Relaxed structures: Sr2RuO4

Films of Sr2RuO4 with (100) faces were cut to different thicknesses. Each has the bulk's composition, and bare surfaces. The in-plane lattice was held at the bulk's, and all atoms relaxed.

The (100) surface of Sr2RuO4 (I4/mmm), 3.8 Å film, relaxed in r2SCAN:
14
Lattice="12.7901 0 0 0 3.852 0 0 0 14.9166" pbc="T T F"
O 0 0 6.178
Sr 1.935 1.926 6.591
Sr 10.855 1.926 6.591
O 6.395 0 6.672
O 4.356 1.926 6.847
Ru 6.395 1.926 6.798
O 8.435 1.926 6.847
Ru 0 0 8.119
O 2.039 0 8.07
O 10.751 0 8.07
O 0 1.926 8.245
Sr 4.46 0 8.325
Sr 8.33 0 8.325
O 6.395 1.926 8.738

The (100) surface of Sr2RuO4 (I4/mmm), 3.8 Å film, relaxed in PBEsol:
14
Lattice="12.6819 0 0 0 3.8304 0 0 0 14.9166" pbc="T T F"
O 0 0 6.17
Sr 1.915 1.915 6.598
Sr 10.767 1.915 6.598
O 6.341 0 6.664
Ru 6.341 1.915 6.813
O 4.318 1.915 6.853
O 8.364 1.915 6.853
Ru 0 0 8.103
O 2.023 0 8.064
O 10.659 0 8.064
Sr 4.426 0 8.318
Sr 8.256 0 8.318
O 0 1.915 8.253
O 6.341 1.915 8.746

The (100) surface of Sr2RuO4 (I4/mmm), 5.7 Å film, relaxed in r2SCAN:
21
Lattice="12.7901 0 0 0 3.852 0 0 0 16.8332" pbc="T T F"
O 0 0 6.347
O 6.395 0 6.345
Ru 6.395 1.926 6.501
Sr 1.884 1.926 6.621
O 4.367 1.926 6.618
O 8.423 1.926 6.618
Sr 10.906 1.926 6.621
Ru 0 0 8.417
O 2.085 0 8.417
Sr 4.558 0 8.417
Sr 8.232 0 8.417
O 10.706 0 8.417
O 0 1.926 8.417
O 6.395 1.926 8.417
Sr 1.884 1.926 10.213
O 4.367 1.926 10.215
O 8.423 1.926 10.215
Sr 10.906 1.926 10.213
Ru 6.395 1.926 10.332
O 0 0 10.486
O 6.395 0 10.488

The (100) surface of Sr2RuO4 (I4/mmm), 5.7 Å film, relaxed in PBEsol:
21
Lattice="12.6819 0 0 0 3.8304 0 0 0 16.8332" pbc="T T F"
O 6.341 0 6.303
O 0 0 6.36
Ru 6.341 1.915 6.483
Sr 1.867 1.915 6.637
O 4.332 1.915 6.626
O 8.35 1.915 6.626
Sr 10.815 1.915 6.637
Ru 0 0 8.417
O 2.071 0 8.417
Sr 4.533 0 8.417
Sr 8.149 0 8.417
O 10.611 0 8.417
O 0 1.915 8.417
O 6.341 1.915 8.417
Sr 1.867 1.915 10.196
O 4.332 1.915 10.207
O 8.35 1.915 10.207
Sr 10.815 1.915 10.196
Ru 6.341 1.915 10.351
O 0 0 10.473
O 6.341 0 10.531

The (100) surface of Sr2RuO4 (I4/mmm), 7.7 Å film, relaxed in r2SCAN:
28
Lattice="12.7901 0 0 0 3.852 0 0 0 18.7498" pbc="T T F"
O 0 0 6.262
O 6.395 0 6.452
Sr 1.927 1.926 6.595
Ru 6.395 1.926 6.6
Sr 10.863 1.926 6.595
O 4.358 1.926 6.692
O 8.432 1.926 6.692
Ru 0 0 8.238
O 2.072 0 8.237
O 10.718 0 8.237
O 0 1.926 8.297
Sr 4.541 0 8.352
Sr 8.249 0 8.352
O 6.395 1.926 8.486
O 0 0 10.263
Sr 1.854 1.926 10.398
Sr 10.936 1.926 10.398
O 6.395 0 10.453
O 4.323 1.926 10.513
Ru 6.395 1.926 10.512
O 8.467 1.926 10.513
Ru 0 0 12.15
O 2.037 0 12.058
O 10.753 0 12.058
Sr 4.468 0 12.154
Sr 8.322 0 12.154
O 0 1.926 12.298
O 6.395 1.926 12.487

The (100) surface of Sr2RuO4 (I4/mmm), 7.7 Å film, relaxed in PBEsol:
28
Lattice="12.6819 0 0 0 3.8304 0 0 0 18.7498" pbc="T T F"
O 0 0 6.277
O 6.341 0 6.452
Sr 1.91 1.915 6.615
Ru 6.341 1.915 6.624
Sr 10.772 1.915 6.615
O 4.314 1.915 6.711
O 8.368 1.915 6.711
Ru 0 0 8.242
O 2.059 0 8.236
O 10.622 0 8.236
O 0 1.915 8.307
Sr 4.497 0 8.351
Sr 8.185 0 8.351
O 6.341 1.915 8.502
O 0 0 10.248
O 6.341 0 10.443
Sr 1.844 1.915 10.399
Sr 10.838 1.915 10.399
O 4.282 1.915 10.514
Ru 6.341 1.915 10.507
O 8.4 1.915 10.514
O 2.027 0 12.038
O 10.655 0 12.038
Ru 0 0 12.126
Sr 4.431 0 12.135
Sr 8.251 0 12.135
O 0 1.915 12.298
O 6.341 1.915 12.472

The (100) surface of Sr2RuO4 (I4/mmm), 9.6 Å film, relaxed in r2SCAN:
35
Lattice="12.7901 0 0 0 3.852 0 0 0 20.6664" pbc="T T F"
O 0 0 6.331
O 6.395 0 6.378
Ru 6.395 1.926 6.542
Sr 1.905 1.926 6.618
O 4.34 1.926 6.648
O 8.45 1.926 6.648
Sr 10.885 1.926 6.618
Ru 0 0 8.332
O 2.064 0 8.323
Sr 4.523 0 8.342
Sr 8.267 0 8.342
O 10.726 0 8.323
O 0 1.926 8.362
O 6.395 1.926 8.414
O 0 0 10.333
O 6.395 0 10.333
Sr 1.858 1.926 10.333
O 4.317 1.926 10.333
Ru 6.395 1.926 10.333
O 8.473 1.926 10.333
Sr 10.932 1.926 10.333
Ru 0 0 12.334
O 2.064 0 12.344
Sr 4.523 0 12.324
Sr 8.267 0 12.324
O 10.726 0 12.344
O 0 1.926 12.304
O 6.395 1.926 12.252
Sr 1.905 1.926 14.049
O 4.34 1.926 14.019
O 8.45 1.926 14.019
Sr 10.885 1.926 14.049
Ru 6.395 1.926 14.124
O 0 0 14.335
O 6.395 0 14.288

The (100) surface of Sr2RuO4 (I4/mmm), 9.6 Å film, relaxed in PBEsol:
35
Lattice="12.6819 0 0 0 3.8304 0 0 0 20.6664" pbc="T T F"
O 0 0 6.351
O 6.341 0 6.382
Sr 1.887 1.915 6.641
Ru 6.341 1.915 6.558
Sr 10.795 1.915 6.641
O 4.296 1.915 6.664
O 8.386 1.915 6.664
Ru 0 0 8.342
O 2.051 0 8.33
Sr 4.481 0 8.347
Sr 8.201 0 8.347
O 10.631 0 8.33
O 0 1.915 8.375
O 6.341 1.915 8.426
O 0 0 10.333
O 6.341 0 10.333
Sr 1.843 1.915 10.333
O 4.271 1.915 10.333
Ru 6.341 1.915 10.333
O 8.411 1.915 10.333
Sr 10.838 1.915 10.333
O 6.341 1.915 12.24
Ru 0 0 12.324
O 2.051 0 12.337
Sr 4.481 0 12.319
Sr 8.201 0 12.319
O 10.631 0 12.337
O 0 1.915 12.292
Sr 1.887 1.915 14.025
O 4.296 1.915 14.003
O 8.386 1.915 14.003
Sr 10.795 1.915 14.025
Ru 6.341 1.915 14.109
O 0 0 14.315
O 6.341 0 14.284
